Relaxed structures: Co2AgAl4

In Co2AgAl4, one Co atom in 8 (3-fold site) was replaced by Mn, Fe or Pt. All runs used one cell of 28 atoms, in which the atoms and the lattice relaxed.

Mn substituting for Co (3-fold site) in Co2AgAl4 (R3m), 1 in 8, spin-polarized, relaxed in PBEsol:
{"group": "R3m", "cell": {"a": 5.558, "c": 43.936}, "sites": [["Ag", "3a", 0, 0, 0.8575], ["Ag", "9b", 0.1683, 0.3366, 0.1916], ["Al", "3a", 0, 0, 0.4345], ["Al", "3a", 0, 0, 0.5772], ["Al", "3a", 0, 0, 0.7127], ["Al", "3a", 0, 0, 0.9932], ["Al", "9b", 0.0003, 0.5001, 0.993], ["Al", "9b", 0.0005, 0.5003, 0.5769], ["Al", "9b", 0.0036, 0.5018, 0.4322], ["Al", "9b", 0.1674, 0.3348, 0.0464], ["Co", "3a", 0, 0, 0.2849], ["Co", "9b", 0.1669, 0.3339, 0.6184], ["Co", "9b", 0.1706, 0.3412, 0.4737], ["Mn", "3a", 0, 0, 0.1429]]}

Fe substituting for Co (3-fold site) in Co2AgAl4 (R3m), 1 in 8, spin-polarized, relaxed in PBEsol:
{"group": "R3m", "cell": {"a": 5.562, "c": 43.802}, "sites": [["Ag", "3a", 0, 0, 0.1425], ["Ag", "9b", 0.002, 0.501, 0.142], ["Al", "3a", 0, 0, 0.0068], ["Al", "3a", 0, 0, 0.2871], ["Al", "3a", 0, 0, 0.423], ["Al", "3a", 0, 0, 0.5663], ["Al", "9b", 0.0006, 0.5003, 0.2869], ["Al", "9b", 0.1668, 0.3336, 0.3402], ["Al", "9b", 0.1669, 0.3338, 0.7565], ["Al", "9b", 0.1681, 0.3361, 0.9006], ["Co", "3a", 0, 0, 0.7151], ["Co", "9b", 0.0002, 0.5001, 0.7149], ["Co", "9b", 0.0019, 0.5009, 0.8594], ["Fe", "3a", 0, 0, 0.8575]]}

Pt substituting for Co (3-fold site) in Co2AgAl4 (R3m), 1 in 8, spin-polarized, relaxed in PBEsol:
{"group": "R3m", "cell": {"a": 5.592, "c": 43.854}, "sites": [["Ag", "3a", 0, 0, 0.8594], ["Ag", "9b", 0.1682, 0.3364, 0.1918], ["Al", "3a", 0, 0, 0.4358], ["Al", "3a", 0, 0, 0.577], ["Al", "3a", 0, 0, 0.712], ["Al", "3a", 0, 0, 0.9931], ["Al", "9b", 0.0073, 0.5037, 0.4313], ["Al", "9b", 0.1667, 0.3335, 0.3263], ["Al", "9b", 0.167, 0.3341, 0.9106], ["Al", "9b", 0.1677, 0.3355, 0.0465], ["Co", "3a", 0, 0, 0.2852], ["Co", "9b", 0.0005, 0.5003, 0.2851], ["Co", "9b", 0.1818, 0.3637, 0.4742], ["Pt", "3a", 0, 0, 0.1399]]}
